Relaxed structures: LuCuSi

Superlattices of LuCuSi and ScCuSi were built with (0001) interfaces. Each has n planes of Lu and then n of Sc, and n was varied. Each stands free: its atoms and lattice relaxed, so the two kinds of layer share one in-plane lattice. The two pure crystals are given unstrained, in the same structure.

LuCuSi (P63/mmc), relaxed in r2SCAN (VASP):
{"group": "P6_3/mmc", "cell": {"a": 4.068, "c": 7.299}, "sites": [["Cu", "2c", "1/3", "2/3", 0.25], ["Lu", "2a", 0, 0, 0], ["Si", "2d", "1/3", "2/3", 0.75]]}

LuScCu2Si2 (P-3m1), 1 + 1 superlattice, unstable to distortion according to a learned potential, relaxed in PBEsol (GPAW):
{"group": "P-3m1", "cell": {"a": 4.062, "c": 6.792}, "sites": [["Cu", "2d", "1/3", "2/3", 0.2282], ["Lu", "1b", 0, 0, 0.5], ["Sc", "1a", 0, 0, 0], ["Si", "2d", "1/3", "2/3", 0.7614]]}

LuScCu2Si2 (P-6m2), 2 + 2 superlattice, unstable to distortion according to a learned potential, relaxed in PBEsol (GPAW):
{"group": "P-6m2", "cell": {"a": 4.065, "c": 13.569}, "sites": [["Cu", "1c", "1/3", "2/3", 0], ["Cu", "1d", "1/3", "2/3", 0.5], ["Cu", "2i", "2/3", "1/3", 0.2259], ["Lu", "2g", 0, 0, 0.369], ["Sc", "2g", 0, 0, 0.119], ["Si", "1e", "2/3", "1/3", 0], ["Si", "1f", "2/3", "1/3", 0.5], ["Si", "2h", "1/3", "2/3", 0.239]]}

ScCuSi (P63/mmc), unstable to distortion according to a learned potential, relaxed in r2SCAN (VASP):
{"group": "P6_3/mmc", "cell": {"a": 4.039, "c": 6.772}, "sites": [["Cu", "2c", "1/3", "2/3", 0.25], ["Sc", "2a", 0, 0, 0], ["Si", "2d", "1/3", "2/3", 0.75]]}

ScCuSi (P63/mmc), unstable to distortion according to a learned potential, relaxed in PBEsol (GPAW):
{"group": "P6_3/mmc", "cell": {"a": 4.047, "c": 6.545}, "sites": [["Cu", "2c", "1/3", "2/3", 0.25], ["Sc", "2a", 0, 0, 0], ["Si", "2d", "1/3", "2/3", 0.75]]}
